Relaxed structures: Sn2BiSb3Te8

The amount of Si in Sn2BiSb3Te8 was varied, by putting it in place of one Sb atom (site 1 of 3) in cells of 56 and 28 atoms. In each cell the atoms and the lattice relaxed.

Sn2BiSb3Te8 (R3m), relaxed in rVV10:
{"group": "R3m", "cell": {"a": 4.456, "c": 84.065}, "sites": [["Bi", "3a", 0, 0, 0.2136], ["Sb", "3a", 0, 0, 0.2871], ["Sb", "3a", 0, 0, 0.7136], ["Sb", "3a", 0, 0, 0.7859], ["Sn", "3a", 0, 0, 0.0003], ["Sn", "3a", 0, 0, 0.4991], ["Te", "3a", 0, 0, 0.0669], ["Te", "3a", 0, 0, 0.1431], ["Te", "3a", 0, 0, 0.3565], ["Te", "3a", 0, 0, 0.4327], ["Te", "3a", 0, 0, 0.5677], ["Te", "3a", 0, 0, 0.6443], ["Te", "3a", 0, 0, 0.8553], ["Te", "3a", 0, 0, 0.9339]]}

Si substituting for Sb (site 1 of 3) in Sn2BiSb3Te8 (R3m), 8.33% Si, relaxed in r2SCAN+rVV10:
56
Lattice="-4.3283 -7.4968 0 -8.6622 0.0032 -0.0091 -4.3608 2.5177 -28.0306" pbc="T T T"
Te -13.02 -2.479 -26.215
Te -8.687 -2.495 -26.232
Te -10.865 1.275 -26.236
Te -6.511 1.274 -26.232
Sb -8.694 0.021 -24.359
Sb -15.18 -3.724 -24.241
Sb -10.849 -3.732 -24.24
Sb -13.021 0.015 -24.241
Te -13.019 -4.987 -22.606
Te -8.69 -4.979 -22.572
Te -10.847 -1.225 -22.606
Te -6.541 -1.222 -22.601
Te -13.001 -2.49 -19.641
Te -8.669 -2.492 -19.628
Te -10.838 1.259 -19.634
Te -6.505 1.257 -19.628
Bi -10.841 -3.737 -17.892
Bi -6.503 -3.738 -17.887
Bi -8.674 0.01 -17.896
Bi -4.343 0.004 -17.887
Te -13.007 -4.988 -15.799
Te -8.676 -4.987 -15.799
Te -10.841 -1.235 -15.799
Te -6.513 -1.238 -15.795
Sn -10.843 -6.233 -13.91
Sn -6.516 -6.234 -13.906
Sn -8.681 -2.487 -13.91
Sn -4.349 -2.487 -13.925
Te -10.849 -3.732 -12.05
Te -6.513 -3.732 -12.047
Te -8.684 0.016 -12.041
Te -4.353 0.01 -12.047
Sb -8.686 -4.981 -10.085
Sb -13.018 -4.975 -10.048
Sb -10.857 -1.233 -10.048
Sb -6.521 -1.233 -10.047
Te -10.85 -6.226 -8.411
Te -6.525 -6.229 -8.406
Te -8.69 -2.484 -8.411
Te -4.363 -2.479 -8.36
Te -10.675 -3.832 -5.462
Te -6.626 -3.835 -5.456
Te -8.653 -0.002 -5.536
Te -4.32 0.158 -5.456
Si -8.66 -4.996 -3.981
Sb -4.323 -5.013 -3.874
Sb -6.496 -1.248 -3.878
Sb -2.149 -1.246 -3.874
Te -10.772 -6.219 -1.956
Te -6.528 -6.227 -1.951
Te -8.657 -2.555 -1.956
Te -4.327 -2.499 -1.915
Sn -8.657 0 -0.269
Sn -6.492 -3.75 -0.054
Sn -10.82 -3.749 -0.061
Sn -4.327 0.001 -0.054

Si substituting for Sb (site 1 of 3) in Sn2BiSb3Te8 (R3m), 8.33% Si, relaxed in rVV10:
56
Lattice="-4.4371 -7.6853 0 -8.8665 -0.0044 -0.0089 -4.4609 2.5755 -28.0071" pbc="T T T"
Te -13.328 -2.552 -26.14
Te -8.892 -2.557 -26.146
Te -11.113 1.293 -26.148
Te -6.669 1.294 -26.146
Sb -8.894 0.011 -24.244
Sb -15.541 -3.831 -24.131
Sb -11.109 -3.833 -24.129
Sb -13.327 0.004 -24.131
Te -13.328 -5.119 -22.469
Te -11.105 -1.268 -22.469
Te -6.686 -1.264 -22.464
Te -8.896 -5.111 -22.44
Te -13.314 -2.56 -19.724
Te -8.88 -2.558 -19.712
Te -11.094 1.282 -19.718
Te -6.662 1.284 -19.712
Bi -11.103 -3.837 -17.952
Bi -8.881 0.004 -17.958
Bi -6.663 -3.834 -17.948
Bi -4.449 0.002 -17.948
Te -13.319 -5.121 -15.842
Te -8.885 -5.117 -15.842
Te -11.098 -1.276 -15.842
Te -6.668 -1.274 -15.838
Sn -11.103 -6.397 -13.912
Sn -6.672 -6.395 -13.906
Sn -8.886 -2.557 -13.912
Sn -4.451 -2.554 -13.932
Te -11.105 -3.835 -12.013
Te -6.667 -3.832 -12.01
Te -8.885 0.006 -12.005
Te -4.452 0.005 -12.01
Sb -13.322 -5.111 -9.972
Sb -8.887 -5.116 -10.019
Sb -11.109 -1.278 -9.972
Sb -6.665 -1.276 -9.97
Te -11.103 -6.393 -8.317
Te -6.678 -6.392 -8.312
Te -8.889 -2.559 -8.317
Te -4.459 -2.549 -8.262
Te -10.959 -3.92 -5.564
Te -6.77 -3.916 -5.556
Te -8.864 -0.006 -5.627
Te -4.43 0.136 -5.556
Si -8.873 -5.124 -4.085
Sb -4.437 -5.133 -3.942
Sb -6.654 -1.282 -3.946
Sb -2.21 -1.276 -3.942
Te -11.047 -6.389 -1.98
Te -6.681 -6.39 -1.973
Te -8.865 -2.609 -1.98
Te -4.433 -2.564 -1.952
Sn -8.864 -0.006 -0.257
Sn -11.079 -3.851 -0.051
Sn -6.651 -3.845 -0.043
Sn -4.433 -0.002 -0.043

Si substituting for Sb (site 1 of 3) in Sn2BiSb3Te8 (R3m), 16.7% Si, relaxed in r2SCAN+rVV10:
28
Lattice="-2.1507 -3.7251 0 4.3094 -0.0046 -0.0032 2.1153 -1.2213 56.0389" pbc="T T T"
Sn 2.158 -3.729 0.007
Te 2.155 -1.244 1.886
Sb 0 -2.483 3.894
Te 2.156 -3.728 5.551
Te 2.151 -1.242 8.595
Bi -0.004 -2.481 10.349
Te 2.152 -3.726 12.435
Sn 2.147 -1.239 14.346
Te -0.005 -2.48 16.207
Sb 2.146 -3.723 18.243
Te 2.146 -1.239 19.899
Te -0.01 -2.478 22.733
Si 2.142 -3.72 24.084
Te 2.136 -1.234 25.952
Sn -0.017 -2.474 27.675
Te 2.136 -3.717 29.647
Sb 2.135 -1.233 31.577
Te 4.285 -2.474 33.296
Te 2.129 -3.712 36.189
Bi 2.127 -1.228 37.935
Te 4.28 -2.471 40.069
Sn 2.127 -3.712 41.942
Te 2.122 -1.225 43.839
Sb 4.279 -2.47 45.823
Te 2.124 -3.71 47.494
Te 2.117 -1.222 50.495
Sb 4.273 -2.467 52.16
Te 2.118 -3.706 54.157

Si substituting for Sb (site 1 of 3) in Sn2BiSb3Te8 (R3m), 16.7% Si, relaxed in rVV10:
28
Lattice="-2.2047 -3.8186 0 4.4101 -0.0005 -0.0009 2.1937 -1.2665 55.9973" pbc="T T T"
Sn 2.205 -3.819 0.02
Te 2.205 -1.273 1.941
Sb 0 -2.546 3.979
Te 2.205 -3.819 5.667
Te 2.204 -1.272 8.461
Bi -0.002 -2.544 10.243
Te 2.204 -3.818 12.339
Sn 2.202 -1.272 14.301
Te -0.001 -2.545 16.186
Sb 2.202 -3.817 18.276
Te 2.203 -1.272 19.95
Te -0.002 -2.544 22.601
Si 2.205 -3.818 23.967
Te 2.198 -1.269 25.911
Sn -0.005 -2.543 27.667
Te 2.198 -3.815 29.714
Sb 2.199 -1.269 31.655
Te 4.402 -2.542 33.401
Te 2.196 -3.814 36.084
Bi 2.197 -1.268 37.849
Te 4.4 -2.54 40.014
Sn 2.197 -3.814 41.913
Te 2.195 -1.267 43.86
Sb 4.402 -2.542 45.872
Te 2.196 -3.814 47.571
Te 2.193 -1.266 50.364
Sb 4.399 -2.54 52.057
Te 2.194 -3.812 54.088
